Computed properties of InC4O2F2 (P-1)

This crystal was modelled from TlC4O2F2 (P-1) by replacing Tl by In.

PBEsol: plane-wave DFT (VASP), gave the structure
HSE06: hybrid DFT (VASP), at the PBEsol geometry

Computing times, on virtual CPUs of a shared Intel Xeon server
Method | k-points | One run
PBEsol (VASP) | 9×5×4 | 3.2 min on 12 CPUs
r2SCAN (VASP) | 9×5×4 | 4.8 min on 16 CPUs
HSE06 (VASP) | 5×3×2 | 11 min on 16 CPUs
One run is the wall time to compute the 18-atom cell from scratch, at fixed geometry with those k-points, plus any analysis of its bands, orbitals and charges, which differs between methods.

A machine-learned potential finds that this structure, once disturbed, distorts and gains at least 10 meV per atom. The formation energy's elemental references include diamond-cubic C.

{"space_group": "P-1 (No. 2)", "abc_angstrom": [3.457, 7.109, 10.245], "angles": [108.54, 92.37, 94.5], "sites": [["C", "2i", 0.6197, 0.115, 0.4212], ["C", "2i", 0.6133, 0.1997, 0.5635], ["C", "2i", 0.4815, 0.1774, 0.8005], ["C", "2i", 0.4936, 0.0869, 0.6468], ["O", "2i", 0.6361, 0.6506, 0.1524], ["O", "2i", 0.4189, 0.9243, 0.1239], ["F", "2i", 0.7534, 0.2342, 0.3506], ["F", "2i", 0.2607, 0.6064, 0.381], ["In", "2i", 0.2642, 0.2897, 0.086]]}

In has 3 O at 2.55 to 2.65 Å.

Method | Band gap (eV) | Formation energy (eV/atom) | Volume per atom (Å³) | Harmonic-mean electron mass (m_e)
PBEsol | 1.33 | −0.809 | 13.19 | 0.786
HSE06 | 1.91 | n/a | n/a | n/a

In PBEsol the gap is indirect; the valence edge is mainly In s and O p; the conduction edge is mainly C p and O p. The machine-learned potential SevenNet-0 has no result, as it relaxes the parent to another structure.